Relaxed structures: Ni2B

Biaxial strain was applied to Ni2B in the (100) plane. Positive strain is tensile. The atoms and the rest of the lattice relaxed, so that the only stress is the imposed one.

Ni2B (I4/mcm), -2% biaxial strain in the (100) plane, relaxed in PBE (Quantum ESPRESSO) (doubtful):
{"group": "Ibam", "cell": {"a": 4.876, "b": 5.076, "c": 4.18}, "sites": [["B", "4a", 0, 0, 0.25], ["Ni", "8j", 0.1674, 0.3314, 0]]}

Ni2B (I4/mcm), -1% biaxial strain in the (100) plane, relaxed in PBE (Quantum ESPRESSO) (doubtful):
{"group": "Ibam", "cell": {"a": 4.926, "b": 5.024, "c": 4.223}, "sites": [["B", "4a", 0, 0, 0.25], ["Ni", "8j", 0.1685, 0.3309, 0]]}

Ni2B (I4/mcm), +1% biaxial strain in the (100) plane, relaxed in PBE (Quantum ESPRESSO) (doubtful):
{"group": "Ibam", "cell": {"a": 4.931, "b": 5.026, "c": 4.308}, "sites": [["B", "4a", 0, 0, 0.25], ["Ni", "8j", 0.1701, 0.3293, 0.5]]}

Ni2B (I4/mcm), +2% biaxial strain in the (100) plane, relaxed in PBE (Quantum ESPRESSO) (doubtful):
{"group": "Ibam", "cell": {"a": 4.889, "b": 5.075, "c": 4.351}, "sites": [["B", "4a", 0, 0, 0.25], ["Ni", "8j", 0.1706, 0.3282, 0.5]]}

Ni2B (I4/mcm), +2% biaxial strain in the (100) plane, other dimensions held, relaxed in PBE (Quantum ESPRESSO) (doubtful):
{"group": "Ibam", "cell": {"a": 4.976, "b": 5.075, "c": 4.351}, "sites": [["B", "4a", 0, 0, 0.25], ["Ni", "8j", 0.171, 0.3286, 0.5]]}
